Relaxed structures: Al2AsP

Films of Al2AsP with (010) faces were cut to different thicknesses. Each has the bulk's composition, and bare surfaces. Indices refer to the conventional cell of the ordered crystal (Pmc21). On the hexagonal axes of the simpler crystal in which P and As aren't told apart, (010) is of the type {10-10}. The in-plane lattice was held at the bulk's, and all atoms relaxed.

The (010) surface of Al2AsP (Pmc21), 6.8 Å film, relaxed in PBEsol (VASP):
8
Lattice="6.4603 0 0 0 3.937 0 0 0 17.5246" pbc="T T F"
As 2.45 0 6.252
Al 0.242 0 7.118
Al 3.076 1.969 7.571
P 5.525 1.969 7.65
P 2.295 1.969 9.874
Al 6.306 1.969 9.953
Al 3.472 0 10.407
As 5.68 0 11.273

The (010) surface of Al2AsP (Pmc21), 13.6 Å film, relaxed in PBEsol (VASP):
16
Lattice="6.4603 0 0 0 3.937 0 0 0 24.3393" pbc="T T F"
As 2.521 0 6.246
Al 0.314 0 7.087
Al 3.127 1.969 7.583
P 5.581 1.969 7.634
P 2.368 1.969 9.857
Al 6.444 1.969 9.879
Al 3.112 0 10.961
As 5.579 0 11.039
As 2.349 0 13.301
Al 6.343 0 13.378
Al 3.214 1.969 14.46
P 5.599 1.969 14.482
P 2.35 1.969 16.705
Al 6.357 1.969 16.756
Al 3.544 0 17.252
As 5.751 0 18.093

The (010) surface of Al2AsP (Pmc21), 20.4 Å film, relaxed in PBEsol (VASP):
24
Lattice="6.4603 0 0 0 3.937 0 0 0 31.1539" pbc="T T F"
As 2.542 0 6.249
Al 0.335 0 7.088
Al 3.147 1.969 7.586
P 5.601 1.969 7.633
Al 0.005 1.969 9.878
P 2.389 1.969 9.86
Al 3.127 0 10.97
As 5.596 0 11.035
As 2.379 0 13.311
Al 6.381 0 13.363
Al 3.228 1.969 14.484
P 5.609 1.969 14.457
P 2.379 1.969 16.697
Al 6.458 1.969 16.67
Al 3.15 0 17.791
As 5.609 0 17.843
As 2.365 0 20.119
Al 6.357 0 20.184
Al 3.235 1.969 21.276
P 5.619 1.969 21.294
P 2.371 1.969 23.521
Al 6.377 1.969 23.568
Al 3.565 0 24.066
As 5.772 0 24.905
